HfNiCuAl (P-3m1)

HfNiCuAl was modelled from ZrNiCuAl (P-3m1) by replacing Zr by Hf.

Method
We optimised the atoms and lattice with plane-wave r2SCAN in our DFT code, keeping the symmetry. For comparison we relaxed it with the hybrid HSE06 (our DFT code), PBEsol (our DFT code) and the machine-learned potential PET-OMat-S.

Computing times, on virtual CPUs of a shared AMD EPYC server
Method | k-points | One run
r2SCAN (our DFT code) | 11×11×5 | 68 s on 1 CPU
r2SCAN (VASP) | 11×11×5 | not given
PBEsol (our DFT code) | 11×11×5 | 43 s on 1 CPU
MGGAC (VASP) | 11×11×5 | not given
r2SCAN+rVV10 (our DFT code) | 11×11×5 | 35 s on 1 CPU
HSE06 (our DFT code) | 10×10×5 | 45 s on 8 CPUs
PET-OMat-S | n/a | under 1 s on 1 CPU
PBEsol+DMFT (w2dynamics) | 12×12×6 | not given
One run is the wall time to compute the 8-atom cell from scratch, at fixed geometry with those k-points, plus any analysis of its bands, orbitals and charges, which differs between methods. DMFT's k-points and times are for primitive cells, which can have fewer atoms, and one run covers its bands and all the iterations of its loop.

The properties listed below are for a state with no moment on Ni. HSE06 tends to make a metal's bands too wide and its moments too large, so a GGA is often nearer to measurement. The density of states is a broadened average over interpolated bands, and can be 20% or more from the value at the Fermi level itself.

Structure
The crystal is trigonal, P-3m1 (No. 164), with a = 4.116 Å, c = 7.958 Å. Its sites are Al 1a (0, 0, 0), 1b (0, 0, 1/2); Ni 2d (2/3, 1/3, 0.085); Cu 2d (2/3, 1/3, 0.413); Hf 2d (1/3, 2/3, 0.240).

Properties
Property | r2SCAN | HSE06 | PBEsol | PET-OMat-S
Formation energy (eV/atom) | −0.519 | −0.503 | −0.510 | −0.497
Volume per atom (Å³) | 14.59 | 14.76 | 14.42 | 14.80
Bulk modulus (GPa) | n/a | n/a | n/a | 139
Density of states within 0.4 eV of E_F (states/eV per atom) | 0.43 | 0.34 | 0.48 | n/a

It has no band gap in r2SCAN, and the states at the Fermi level are mainly Hf d and Ni d. It has none in HSE06 either. Dynamical mean-field theory (PBEsol+DMFT in w2dynamics; U = 8.5 eV and J = 0.93 eV on Ni d) describes the paramagnet at 600 K. Such results depend on U and J. The paramagnet is a Fermi liquid. It has a mass enhancement of 1.1 and no large unscreened d moment.

Stability
At 0 K, PET-OMat-S finds no imaginary vibration in a supercell of 32 atoms.